Relaxed structures: Ga2BAs2Sb

Films of Ga2BAs2Sb with (100) faces were cut to different thicknesses. Each has the bulk's composition, and bare surfaces. Indices refer to the conventional cell of the ordered crystal (Imm2). The in-plane lattice was held at the bulk's, and all atoms relaxed.

The (100) surface of Ga2BAs2Sb (Imm2), 3.9 Å film, relaxed in HSE06:
12
Lattice="5.5926 0 0 0 11.6259 0 0 0 14.9406" pbc="T T F"
Sb 1.3 0 6.145
As 1.763 4.144 6.38
As 1.763 7.482 6.38
Ga 2.618 2.014 7.184
B 2.523 5.813 7.243
Ga 2.618 9.612 7.184
B 5.32 0 7.698
Ga 5.414 3.799 7.757
Ga 5.414 7.827 7.757
As 4.559 1.669 8.561
As 4.559 9.957 8.561
Sb 4.097 5.813 8.796

The (100) surface of Ga2BAs2Sb (Imm2), 3.9 Å film, relaxed in PBEsol:
12
Lattice="5.5664 0 0 0 11.5979 0 0 0 14.9406" pbc="T T F"
Sb 1.298 0 6.157
As 1.76 4.135 6.368
As 1.76 7.463 6.368
Ga 2.6 2.015 7.202
B 2.509 5.799 7.236
Ga 2.6 9.583 7.202
B 5.292 0 7.705
Ga 5.383 3.784 7.739
Ga 5.383 7.814 7.739
As 4.543 1.664 8.573
As 4.543 9.934 8.573
Sb 4.081 5.799 8.784

The (100) surface of Ga2BAs2Sb (Imm2), 3.9 Å film, relaxed in r2SCAN:
12
Lattice="5.586 0 0 0 11.6293 0 0 0 14.9406" pbc="T T F"
Sb 1.307 0 6.145
As 1.757 4.141 6.389
As 1.757 7.488 6.389
Ga 2.614 2.017 7.182
B 2.52 5.815 7.243
Ga 2.614 9.613 7.182
B 5.313 0 7.698
Ga 5.407 3.798 7.758
Ga 5.407 7.831 7.758
As 4.55 1.673 8.551
As 4.55 9.956 8.551
Sb 4.1 5.815 8.796

The (100) surface of Ga2BAs2Sb (Imm2), 5.8 Å film, relaxed in HSE06:
18
Lattice="5.5926 0 0 0 11.6259 0 0 0 16.8803" pbc="T T F"
Sb 1.073 0 6.325
As 1.542 4.145 6.253
As 1.542 7.481 6.253
Ga 2.657 2.058 6.835
Ga 2.657 9.568 6.835
B 2.48 5.813 6.9
B 0.049 0 8.44
As 4.53 1.783 8.44
Ga 0.313 3.852 8.44
Sb 4.114 5.813 8.44
Ga 0.313 7.774 8.44
As 4.53 9.843 8.44
Ga 2.657 2.058 10.045
B 2.48 5.813 9.98
Ga 2.657 9.568 10.045
Sb 1.073 0 10.556
As 1.542 4.145 10.627
As 1.542 7.481 10.627

The (100) surface of Ga2BAs2Sb (Imm2), 5.8 Å film, relaxed in PBEsol:
18
Lattice="5.5664 0 0 0 11.5979 0 0 0 16.8803" pbc="T T F"
Sb 1.048 0 6.328
As 1.535 4.141 6.251
As 1.535 7.457 6.251
Ga 2.631 2.053 6.855
B 2.475 5.799 6.906
Ga 2.631 9.544 6.855
B 0.05 0 8.44
As 4.515 1.782 8.44
Ga 0.341 3.836 8.44
Sb 4.109 5.799 8.44
Ga 0.341 7.762 8.44
As 4.515 9.816 8.44
Ga 2.631 2.053 10.026
B 2.475 5.799 9.974
Ga 2.631 9.544 10.026
Sb 1.049 0 10.553
As 1.535 4.141 10.63
As 1.535 7.457 10.63

The (100) surface of Ga2BAs2Sb (Imm2), 5.8 Å film, relaxed in r2SCAN:
18
Lattice="5.586 0 0 0 11.6293 0 0 0 16.8803" pbc="T T F"
Sb 1.08 0 6.313
As 1.54 4.141 6.26
As 1.54 7.489 6.26
Ga 2.654 2.059 6.835
Ga 2.654 9.57 6.835
B 2.476 5.815 6.894
B 0.05 0 8.44
As 4.519 1.786 8.44
Ga 0.311 3.845 8.44
Sb 4.114 5.815 8.44
Ga 0.311 7.784 8.44
As 4.519 9.843 8.44
Ga 2.654 2.059 10.046
B 2.476 5.815 9.987
Ga 2.654 9.57 10.046
Sb 1.08 0 10.567
As 1.54 4.141 10.621
As 1.54 7.489 10.621

The (100) surface of Ga2BAs2Sb (Imm2), 7.8 Å film, relaxed in HSE06:
24
Lattice="5.5926 0 0 0 11.6259 0 0 0 18.82" pbc="T T F"
Sb 1.051 0 6.28
As 1.541 4.165 6.266
As 1.541 7.461 6.266
Ga 2.585 2.054 6.902
Ga 2.585 9.571 6.902
B 2.456 5.813 6.997
B 5.561 0 8.338
As 4.469 1.771 8.422
Ga 0.226 3.84 8.364
Ga 0.226 7.786 8.364
As 4.469 9.855 8.422
Sb 4.054 5.813 8.553
Sb 1.258 0 10.267
As 1.672 4.042 10.398
As 1.672 7.584 10.398
Ga 3.023 1.973 10.457
B 2.765 5.813 10.482
Ga 3.023 9.653 10.457
B 5.253 0 11.824
Ga 5.381 3.758 11.918
Ga 5.381 7.867 11.918
Sb 3.848 5.813 12.54
As 4.338 1.648 12.555
As 4.338 9.978 12.555

The (100) surface of Ga2BAs2Sb (Imm2), 7.8 Å film, relaxed in PBEsol:
24
Lattice="5.5664 0 0 0 11.5979 0 0 0 18.82" pbc="T T F"
Sb 1.034 0 6.291
As 1.53 4.16 6.265
As 1.53 7.438 6.265
Ga 2.557 2.053 6.929
Ga 2.557 9.545 6.929
B 2.447 5.799 6.999
B 5.537 0 8.347
As 4.454 1.767 8.427
Ga 0.238 3.826 8.368
Ga 0.238 7.772 8.368
As 4.454 9.831 8.427
Sb 4.044 5.799 8.546
Sb 1.261 0 10.274
As 1.671 4.032 10.393
As 1.671 7.566 10.393
Ga 3.021 1.973 10.452
B 2.754 5.799 10.474
Ga 3.021 9.625 10.452
B 5.23 0 11.821
Ga 5.34 3.746 11.891
Ga 5.34 7.852 11.891
Sb 3.818 5.799 12.529
As 4.313 1.639 12.555
As 4.313 9.959 12.555

The (100) surface of Ga2BAs2Sb (Imm2), 7.8 Å film, relaxed in r2SCAN:
24
Lattice="5.586 0 0 0 11.6293 0 0 0 18.82" pbc="T T F"
Sb 1.056 0 6.274
As 1.538 4.158 6.272
As 1.538 7.471 6.272
Ga 2.583 2.055 6.9
Ga 2.583 9.574 6.9
B 2.453 5.815 6.985
B 5.552 0 8.342
As 4.458 1.774 8.424
Ga 0.225 3.834 8.364
Ga 0.225 7.795 8.364
As 4.458 9.855 8.424
Sb 4.061 5.815 8.537
Sb 1.268 0 10.283
As 1.665 4.04 10.397
As 1.665 7.589 10.397
Ga 3.018 1.981 10.456
B 2.759 5.815 10.479
Ga 3.018 9.649 10.456
B 5.246 0 11.835
Ga 5.376 3.76 11.92
Ga 5.376 7.87 11.92
As 4.331 1.656 12.548
Sb 3.849 5.815 12.547
As 4.331 9.973 12.548

The (100) surface of Ga2BAs2Sb (Imm2), 9.7 Å film, relaxed in HSE06:
30
Lattice="5.5926 0 0 0 11.6259 0 0 0 20.7597" pbc="T T F"
As 1.508 4.148 6.247
As 1.508 7.478 6.247
Sb 1.022 0 6.357
Ga 2.573 2.055 6.901
Ga 2.573 9.571 6.901
B 2.409 5.813 6.954
B 5.557 0 8.435
As 4.46 1.772 8.411
Ga 0.196 3.849 8.357
Ga 0.196 7.776 8.357
As 4.46 9.854 8.411
Sb 4.03 5.813 8.48
Sb 1.225 0 10.38
Ga 2.975 2.016 10.38
As 1.612 4.066 10.38
B 2.736 5.813 10.38
As 1.612 7.56 10.38
Ga 2.975 9.61 10.38
B 5.557 0 12.325
As 4.46 1.772 12.349
Sb 4.03 5.813 12.28
As 4.46 9.854 12.349
Ga 0.196 3.849 12.403
Ga 0.196 7.776 12.403
B 2.409 5.813 13.806
Ga 2.573 2.055 13.859
Ga 2.573 9.571 13.859
Sb 1.022 0 14.403
As 1.508 4.148 14.513
As 1.508 7.478 14.513

The (100) surface of Ga2BAs2Sb (Imm2), 9.7 Å film, relaxed in PBEsol:
30
Lattice="5.5664 0 0 0 11.5979 0 0 0 20.7597" pbc="T T F"
As 1.496 4.142 6.25
As 1.496 7.456 6.25
Sb 1.001 0 6.373
Ga 2.544 2.054 6.932
Ga 2.544 9.544 6.932
B 2.393 5.799 6.963
B 5.532 0 8.448
As 4.445 1.769 8.416
Ga 0.207 3.838 8.363
Ga 0.207 7.76 8.363
As 4.445 9.829 8.416
Sb 4.018 5.799 8.477
Sb 1.228 0 10.38
Ga 2.967 2.018 10.38
As 1.611 4.059 10.38
B 2.731 5.799 10.38
As 1.611 7.539 10.38
Ga 2.967 9.58 10.38
B 5.532 0 12.312
As 4.445 1.769 12.344
Sb 4.018 5.799 12.283
As 4.445 9.829 12.344
Ga 0.207 3.838 12.397
Ga 0.207 7.76 12.397
Ga 2.544 2.054 13.828
B 2.393 5.799 13.797
Ga 2.544 9.544 13.828
Sb 1.001 0 14.387
As 1.496 4.141 14.51
As 1.496 7.456 14.51

The (100) surface of Ga2BAs2Sb (Imm2), 9.7 Å film, relaxed in r2SCAN:
30
Lattice="5.586 0 0 0 11.6293 0 0 0 20.7597" pbc="T T F"
Sb 1.029 0 6.34
As 1.503 4.143 6.256
As 1.503 7.486 6.256
Ga 2.569 2.056 6.897
B 2.404 5.815 6.947
Ga 2.569 9.573 6.897
B 5.549 0 8.428
As 4.45 1.776 8.409
Ga 0.196 3.844 8.36
Ga 0.196 7.786 8.36
As 4.45 9.853 8.409
Sb 4.035 5.815 8.47
Sb 1.234 0 10.38
Ga 2.974 2.017 10.38
As 1.609 4.06 10.38
B 2.729 5.815 10.38
As 1.609 7.569 10.38
Ga 2.974 9.612 10.38
B 5.549 0 12.332
Sb 4.035 5.815 12.29
As 4.45 1.776 12.351
Ga 0.196 3.844 12.4
Ga 0.196 7.786 12.4
As 4.45 9.853 12.351
B 2.404 5.815 13.813
Ga 2.569 2.056 13.863
Ga 2.569 9.573 13.863
Sb 1.029 0 14.42
As 1.503 4.143 14.504
As 1.503 7.486 14.504
